Computed properties of Mn3B (Pnma)

This crystal was derived from Mn3C (Pnma) by replacing C by B.

Structure relaxed by r2SCAN in the program VASP. Relaxed separately: PBEsol (VASP) and the machine-learned potential MACE-MPA-0.

Computing times, on virtual CPUs of a shared Intel Xeon server
Method | k-points | One run
r2SCAN (VASP) | 7×5×8 | 5.7 min on 16 CPUs
PBEsol (VASP) | 7×5×8 | 3.5 min on 16 CPUs
SCAN (VASP) | 7×5×8 | 5.8 min on 16 CPUs
MACE-MPA-0 | n/a | under 1 s on 1 CPU
One run is the wall time to compute the 16-atom cell from scratch, at fixed geometry with those k-points, plus any analysis of its bands, orbitals and charges, which differs between methods.

r2SCAN tends to overstate a metal's moments. The formation energy's elemental references include antiferromagnetic fcc Mn. Optical values are for the mean permittivity over polarisations, from direct transitions, broadened by 0.1 eV or more, and lack excitons, local fields and phonons. They have a k-mesh of their own (10×8×12), which can leave them a few per cent off. Free electrons have Gaussian fillings of 0.2 eV here, and an assumed damping of 0.1 eV. In tests on known metals, the reflectance of orange or red light was typically 5 points off, but up to 30 in coloured ones such as copper and gold. Bulk Mn3B was computed with parallel spins. At its relaxed geometry under PBEsol, one antiparallel start ends about 45 meV per magnetic atom higher, and no other order was tried. That test may not hold for r2SCAN, which finds much larger moments.

The crystal is orthorhombic (Pnma). Its primitive cell in POSCAR format:
Mn3B
1.0
5.5837 0 0
0 7.0753 0
0 0 4.7661
B Mn
4 12
Direct
0.3771 0.25 0.9385
0.6229 0.75 0.0615
0.1229 0.75 0.4385
0.8771 0.25 0.5615
0.0363 0.25 0.146
0.9637 0.75 0.854
0.4637 0.75 0.646
0.5363 0.25 0.354
0.1727 0.0611 0.6612
0.8273 0.9389 0.3388
0.3273 0.9389 0.1612
0.6727 0.0611 0.8388
0.6727 0.4389 0.8388
0.3273 0.5611 0.1612
0.8273 0.5611 0.3388
0.1727 0.4389 0.6612

Method | Formation energy (eV/atom) | Spin moment per atom (μB) | Volume per atom (Å³) | Reflectance at 589 nm (%)
r2SCAN | −0.096 | 2.45 | 11.77 | 55.0
PBEsol | −0.345 | 0.38 | 9.23 | 65.6
MACE-MPA-0 | −0.306 | n/a | 9.60 | n/a

It has no band gap in r2SCAN, and the states at the Fermi level are mainly Mn d. In GPAW, PBEsol gives a reflectance at 589 nm of 59.7% (while in VASP it gives 65.6%).

At 0 K, MACE-MPA-0 finds no imaginary vibration in a supercell of 64 atoms.